Relaxed structures: TaN

In strained TaN, one N atom in 18 was replaced by C, O or F. All runs used one cell of 36 atoms, in which the atoms and the lattice normal to the strained plane relaxed.

TaN (P-3m1), under -1.5% of biaxial strain in the (0001) plane, relaxed in PBEsol (VASP):
{"group": "P-3m1", "cell": {"a": 2.849, "c": 5.898}, "sites": [["N", "2d", "1/3", "2/3", 0.2499], ["Ta", "1a", 0, 0, 0], ["Ta", "1b", 0, 0, 0.5]]}

C substituting for N in TaN (P-3m1), under -1.5% of biaxial strain in the (0001) plane, 1 in 18, relaxed in PBEsol (VASP):
{"group": "R3m", "cell": {"a": 8.547, "c": 17.691}, "sites": [["C", "3a", 0, 0, 0.6388], ["N", "3a", 0, 0, 0.3055], ["N", "3a", 0, 0, 0.9723], ["N", "9b", 0.2209, 0.1105, 0.8048], ["N", "9b", 0.2212, 0.1106, 0.1394], ["N", "9b", 0.2222, 0.1111, 0.4725], ["N", "18c", 0.0016, 0.3336, 0.9722], ["Ta", "9b", 0.1108, 0.5554, 0.2224], ["Ta", "9b", 0.1108, 0.5554, 0.3886], ["Ta", "9b", 0.111, 0.2219, 0.3888], ["Ta", "9b", 0.111, 0.2219, 0.8888], ["Ta", "9b", 0.111, 0.222, 0.2224], ["Ta", "9b", 0.111, 0.2221, 0.0557]]}

O substituting for N in TaN (P-3m1), under -1.5% of biaxial strain in the (0001) plane, 1 in 18, relaxed in PBEsol (VASP):
{"group": "R3m", "cell": {"a": 8.547, "c": 17.75}, "sites": [["N", "3a", 0, 0, 0.3054], ["N", "3a", 0, 0, 0.9722], ["N", "9b", 0.2216, 0.4432, 0.4729], ["N", "9b", 0.2219, 0.4438, 0.8054], ["N", "9b", 0.222, 0.4441, 0.1383], ["N", "18c", 0.0008, 0.3317, 0.6389], ["O", "3a", 0, 0, 0.6391], ["Ta", "9b", 0.1084, 0.5542, 0.3903], ["Ta", "9b", 0.1087, 0.5543, 0.2208], ["Ta", "9b", 0.1104, 0.5552, 0.8888], ["Ta", "9b", 0.1108, 0.5554, 0.0554], ["Ta", "9b", 0.111, 0.5555, 0.7221], ["Ta", "9b", 0.111, 0.5555, 0.556]]}

F substituting for N in TaN (P-3m1), under -1.5% of biaxial strain in the (0001) plane, 1 in 18, relaxed in PBEsol (VASP):
{"group": "R3m", "cell": {"a": 8.547, "c": 17.861}, "sites": [["F", "3a", 0, 0, 0.6394], ["N", "3a", 0, 0, 0.3052], ["N", "3a", 0, 0, 0.9723], ["N", "9b", 0.2215, 0.4431, 0.4731], ["N", "9b", 0.2218, 0.4436, 0.1376], ["N", "9b", 0.2222, 0.4443, 0.8058], ["N", "18c", 0.0019, 0.3296, 0.6389], ["Ta", "9b", 0.1021, 0.551, 0.3928], ["Ta", "9b", 0.1034, 0.5517, 0.2182], ["Ta", "9b", 0.1094, 0.5547, 0.8888], ["Ta", "9b", 0.1108, 0.5554, 0.0547], ["Ta", "9b", 0.1109, 0.2219, 0.89], ["Ta", "9b", 0.1111, 0.5555, 0.7221]]}
